Computed properties of MgCoCu2B (P4/mmm)

This crystal was built from MgCoNi2B (P4/mmm) by replacing Ni by Cu.

Method
We optimised the atoms and lattice with plane-wave r2SCAN in our DFT code, keeping the symmetry. For comparison we relaxed it with PBEsol (our DFT code) and the machine-learned potential PET-OMat-S.

Computing times, on virtual CPUs of a shared Intel Xeon server
Method | k-points | One run
r2SCAN (our DFT code) | 10×10×10 | 83 s on 1 CPU
PBEsol (our DFT code) | 10×10×10 | 46 s on 1 CPU
MGGAC (VASP) | 10×10×10 | not given
SCAN (VASP) | 10×10×10 | not given
PET-OMat-S | n/a | under 1 s on 1 CPU
One run is the wall time to compute the 5-atom cell from scratch, at fixed geometry with those k-points, plus any analysis of its bands, orbitals and charges, which differs between methods.

The properties listed below are for a state with no moment on Co. The density of states is a broadened average over interpolated bands, and can be 20% or more from the value at the Fermi level itself.

Structure
{"space_group": "P4/mmm (No. 123)", "abc_angstrom": [3.94, 3.94, 3.807], "angles": [90, 90, 90], "sites": [["B", "1d", 0.5, 0.5, 0.5], ["Mg", "1a", 0, 0, 0], ["Co", "1c", 0.5, 0.5, 0], ["Cu", "2e", 0, 0.5, 0.5]]}

Properties
Property | r2SCAN | PBEsol | PET-OMat-S
Formation energy (eV/atom) | 0.071 | 0.005 | 0.000
Volume per atom (Å³) | 11.82 | 11.73 | 12.10
Bulk modulus (GPa) | 144 | 146 | 131
Density of states at E_F (states/eV per atom) | 0.56 | 0.62 | n/a
Shear modulus (GPa) | 57 | 58 | 54
Debye temperature from elasticity (K) | 444 | 446 | 432
Highest phonon at Γ (cm⁻¹) | n/a | 671 | 648

It has no band gap in r2SCAN.

Stability
At 0 K, PBEsol finds it unstable, with imaginary vibration at the zone centre (down to 27i cm⁻¹). In r2SCAN it is unstable against its elements.